Relaxed structures: Tl2RuCl2Br4

Films of Tl2RuCl2Br4 were cut with (001) or (110) faces. Each has the bulk's composition, and bare surfaces. Indices refer to the conventional cell of the ordered crystal (C2/m). The in-plane lattice was held at the bulk's, and all atoms relaxed.

The (001) surface of Tl2RuCl2Br4 (C2/m), 11.7 Å film, spin-polarized, relaxed in r2SCAN:
18
Lattice="7.0456 0.0532 0 -3.1925 6.281 0 0 0 22.2123" pbc="T T F"
Cl 1.728 3.288 6.514
Br 3.257 0.265 6.887
Tl 6.684 0.273 6.882
Br 5.115 3.319 6.887
Ru 3.113 2.445 8.112
Br 1.134 1.578 9.421
Br 2.973 4.601 9.421
Tl -0.515 4.652 9.673
Cl 4.506 1.598 9.751
Tl 2.814 2.627 12.539
Cl -2.207 5.681 12.461
Br -0.674 2.678 12.792
Br 1.164 5.701 12.792
Ru -0.815 4.835 14.1
Br 2.234 0.733 15.325
Tl 5.853 0.778 15.33
Br 4.229 4.013 15.325
Cl 0.571 3.991 15.698

The (001) surface of Tl2RuCl2Br4 (C2/m), 11.7 Å film, spin-polarized, relaxed in PBEsol:
18
Lattice="6.8569 0.0004 0 -3.1527 6.0891 0 0 0 22.2123" pbc="T T F"
Cl 1.672 3.154 6.483
Tl 6.496 0.22 6.865
Br 3.183 0.182 6.989
Br 5.007 3.18 6.989
Ru 3.006 2.343 8.156
Br 1.026 1.528 9.403
Br 2.82 4.476 9.403
Cl 4.35 1.525 9.849
Tl -0.555 4.509 9.754
Cl -2.165 5.488 12.364
Tl 2.74 2.505 12.458
Br -0.635 2.538 12.809
Br 1.158 5.486 12.809
Ru -0.821 4.671 14.057
Br 2.154 0.743 15.224
Br 4.035 3.835 15.224
Tl 5.698 0.705 15.347
Cl 0.513 3.859 15.729

The (110) surface of Tl2RuCl2Br4 (C2/m), 11.3 Å film, spin-polarized, relaxed in r2SCAN:
18
Lattice="7.0456 0.0268 0 -3.0722 6.3956 0 0 0 21.7358" pbc="T T F"
Br 3.122 0.271 6.427
Br 5.281 3.11 6.611
Cl 1.886 3.465 6.611
Tl 3.592 6.384 6.912
Ru 3.328 2.262 7.922
Tl -0.063 4.555 9.217
Cl 4.763 1.064 9.289
Br 1.39 1.412 9.294
Br 3.536 4.238 9.477
Br -0.836 2.717 12.259
Br 1.31 5.543 12.442
Cl -2.063 5.892 12.447
Tl 2.763 2.401 12.519
Ru -0.628 4.693 13.814
Tl 6.154 0.598 14.823
Cl 0.815 3.49 15.125
Br 4.464 3.872 15.125
Br 2.65 0.289 15.308

The (110) surface of Tl2RuCl2Br4 (C2/m), 11.3 Å film, spin-polarized, relaxed in PBEsol:
18
Lattice="6.8569 0.0006 0 -3.0132 6.277 0 0 0 21.7358" pbc="T T F"
Br 2.954 0.311 6.51
Br 5.175 3.027 6.72
Cl 1.83 3.526 6.734
Tl 3.432 6.247 7.04
Ru 3.24 2.236 8.021
Tl -0.024 4.492 9.191
Cl 4.644 0.951 9.334
Br 1.323 1.449 9.364
Br 3.511 4.142 9.569
Br -0.908 2.662 12.167
Br 1.279 5.356 12.371
Cl -2.042 5.853 12.401
Tl 2.627 2.313 12.545
Ru -0.637 4.568 13.715
Tl 6.027 0.558 14.696
Cl 0.773 3.279 15.002
Br 4.285 3.779 15.015
Br 2.662 0.216 15.226
